Crystal record: Al4SeS5 (Cm)

Al4SeS5 was modelled from Al2S3 (Cmc21) by replacing 16.7% of the S by Se in an ordered pattern.

We optimised the atoms and lattice with plane-wave r2SCAN+D3(BJ) in our DFT code, keeping the symmetry. For comparison we relaxed it with the hybrid HSE06+D3(BJ) (our DFT code) and rVV10 (our DFT code).

Computing times, on virtual CPUs of a shared AMD EPYC server
Method | k-points | One run
r2SCAN+D3(BJ) (our DFT code) | 6×4×6 | 68 s on 1 CPU
rVV10 (our DFT code) | 6×4×6 | 49 s on 1 CPU
LMBJ (VASP) | 6×4×6 | not given
HSE06+D3(BJ) (our DFT code) | 4×3×4 | 1.7 min on 1 CPU
One run is the wall time to compute the 10-atom cell from scratch, at fixed geometry with those k-points, plus any analysis of its bands, orbitals and charges, which differs between methods. Semilocal runs correct the energies, forces and stresses of HSE06+D3(BJ) (our DFT code) for a coarse k-mesh, and a single run's time leaves them out.

The formation energy's elemental references include the S8 molecule. HSE06+D3(BJ) (our DFT code): In tests on layered crystals, this functional made a layer's own lattice about 1% too small, and put the layers about 3% too close. The HSE06+D3(BJ) k-mesh is coarse, which can put its gap about 0.05 eV off.

The crystal is monoclinic (Cm). Its primitive cell in fractional coordinates:
a, b, c = 3.625, 5.922, 9.502 Å; α, β, γ = 90.79°, 79°, 90°
Al 0.1203 0.4955 0.7593
Al 0.8802 0.9977 0.2396
Al 0.3308 0.5649 0.3385
Al 0.6727 0.0727 0.6547
Se 0.1073 0.8842 0.7853
S 0.8863 0.3718 0.2274
S 0.2275 0.3031 0.5449
S 0.7749 0.8023 0.4501
S 0.4298 0.8344 0.1404
S 0.5701 0.343 0.8597

Property | r2SCAN+D3(BJ) | HSE06+D3(BJ) | rVV10
Band gap (eV) | 2.87 | 3.24 | 2.32
Formation energy (eV/atom) | −1.251 | −1.257 | −1.137
Volume per atom (Å³) | 20.02 | 19.21 | 20.68
Bulk modulus (GPa) | 44 | 51 | 43
Harmonic-mean electron mass (m_e) | 0.567 | 0.513 | 0.599
Harmonic-mean hole mass (m_e) | 0.81 | 0.71 | 0.74

In r2SCAN+D3(BJ) the gap is indirect; the valence edge is mainly S p and Se p; the conduction edge is mainly Al s, Al p and S p.

At 0 K, rVV10 finds no imaginary vibration at the zone centre. Its r2SCAN+D3(BJ) energy of mixing from Al2S3 and Al2Se3 in the Cmc21 structure is +11 meV/atom.